Relaxed structures: LaNiO3

In LaNiO3, one La atom in 8 was replaced by Na or V. All runs used one cell of 40 atoms, in which the atoms and the lattice relaxed.

LaNiO3 (R-3c), spin-polarized, relaxed in PBEsol:
{"group": "R-3c", "cell": {"a": 5.408, "c": 12.944}, "sites": [["La", "6a", 0, 0, 0.25], ["Ni", "6b", 0, 0, 0], ["O", "18e", 0, 0.4515, 0.75]]}

Na substituting for La in LaNiO3 (R-3c), 1 in 8, spin-polarized, relaxed in PBEsol:
{"group": "R32", "cell": {"a": 10.759, "c": 12.926}, "sites": [["La", "3a", 0, 0, 0], ["La", "9d", 0, 0.4995, 0], ["La", "9e", 0, 0.5025, 0.5], ["Na", "3b", 0, 0, 0.5], ["Ni", "6c", 0, 0, 0.2545], ["Ni", "18f", 0.0046, 0.5018, 0.2487], ["O", "9d", 0, 0.2272, 0], ["O", "9d", 0, 0.7276, 0], ["O", "9e", 0, 0.278, 0.5], ["O", "9e", 0, 0.7746, 0.5], ["O", "18f", 0.0624, 0.8964, 0.1654], ["O", "18f", 0.0628, 0.1743, 0.6742]]}

Na substituting for La in LaNiO3 (R-3c), 1 in 8, spin-polarized, relaxed in r2SCAN (doubtful):
{"group": "R32", "cell": {"a": 10.836, "c": 13.044}, "sites": [["La", "3a", 0, 0, 0], ["La", "9d", 0, 0.4997, 0], ["La", "9e", 0, 0.5021, 0.5], ["Na", "3b", 0, 0, 0.5], ["Ni", "6c", 0, 0, 0.2532], ["Ni", "18f", 0.0038, 0.5014, 0.2491], ["O", "9d", 0, 0.2264, 0], ["O", "9d", 0, 0.7272, 0], ["O", "9e", 0, 0.2778, 0.5], ["O", "9e", 0, 0.7744, 0.5], ["O", "18f", 0.0617, 0.895, 0.1658], ["O", "18f", 0.0622, 0.1735, 0.6733]]}

Na substituting for La in LaNiO3 (R-3c), 1 in 8, spin-polarized, relaxed in HSE06 (doubtful):
{"group": "R32", "cell": {"a": 10.841, "c": 13.03}, "sites": [["La", "3a", 0, 0, 0], ["La", "9d", 0, 0.4996, 0], ["La", "9e", 0, 0.5026, 0.5], ["Na", "3b", 0, 0, 0.5], ["Ni", "6c", 0, 0, 0.2524], ["Ni", "18f", 0.0028, 0.5007, 0.2495], ["O", "9d", 0, 0.2258, 0], ["O", "9d", 0, 0.7275, 0], ["O", "9e", 0, 0.2778, 0.5], ["O", "9e", 0, 0.77, 0.5], ["O", "18f", 0.0617, 0.895, 0.1659], ["O", "18f", 0.0624, 0.1739, 0.6731]]}

V substituting for La in LaNiO3 (R-3c), 1 in 8, spin-polarized, relaxed in PBEsol (doubtful: the result may have an error that comes from the set-up or the analysis):
{"group": "R3", "cell": {"a": 10.738, "c": 13.09}, "sites": [["La", "3a", 0, 0, 0.2505], ["La", "9b", 0.014, 0.5003, 0.2495], ["La", "9b", 0.1668, 0.8313, 0.0805], ["Ni", "3a", 0, 0, 0.0091], ["Ni", "3a", 0, 0, 0.4972], ["Ni", "9b", 0.0102, 0.5031, 0.4992], ["Ni", "9b", 0.1708, 0.3442, 0.3323], ["O", "9b", 0.0042, 0.2851, 0.7444], ["O", "9b", 0.0444, 0.1517, 0.912], ["O", "9b", 0.0497, 0.6719, 0.9201], ["O", "9b", 0.0642, 0.8919, 0.4115], ["O", "9b", 0.1067, 0.4386, 0.9146], ["O", "9b", 0.1636, 0.1593, 0.7547], ["O", "9b", 0.1748, 0.1171, 0.085], ["O", "9b", 0.1771, 0.0715, 0.5664], ["V", "3a", 0, 0, 0.8025]]}

V substituting for La in LaNiO3 (R-3c), 1 in 8, spin-polarized, relaxed in r2SCAN (doubtful):
{"group": "R3", "cell": {"a": 10.88, "c": 13.244}, "sites": [["La", "3a", 0, 0, 0.2494], ["La", "9b", 0.0129, 0.5007, 0.2499], ["La", "9b", 0.1673, 0.8315, 0.081], ["Ni", "3a", 0, 0, 0.008], ["Ni", "3a", 0, 0, 0.4983], ["Ni", "9b", 0.0104, 0.5024, 0.4992], ["Ni", "9b", 0.168, 0.3421, 0.3306], ["O", "9b", 0.0043, 0.2868, 0.7425], ["O", "9b", 0.0408, 0.1512, 0.9101], ["O", "9b", 0.0456, 0.6715, 0.9217], ["O", "9b", 0.0639, 0.8854, 0.4142], ["O", "9b", 0.1124, 0.4438, 0.9156], ["O", "9b", 0.1583, 0.155, 0.7529], ["O", "9b", 0.1742, 0.1195, 0.0859], ["O", "9b", 0.1803, 0.0676, 0.5673], ["V", "3a", 0, 0, 0.8016]]}
